Relaxed structures: ErTl

In ErTl, one Tl atom in 16 was replaced by Cd or Pb. All runs used one cell of 32 atoms, in which the atoms and the lattice relaxed.

Pb substituting for Tl in ErTl (Pm-3m), 1 in 16, spin-polarized, relaxed in PBEsol (doubtful):
{"group": "Fm-3m", "cell": {"a": 15.095}, "sites": [["Er", "32f", 0.1251, 0.1251, 0.3749], ["Er", "32f", 0.1254, 0.1254, 0.1254], ["Pb", "4a", 0, 0, 0], ["Tl", "4b", 0, 0, 0.5], ["Tl", "8c", 0.25, 0.25, 0.25], ["Tl", "24d", 0, 0.25, 0.25], ["Tl", "24e", 0, 0, 0.2519]]}
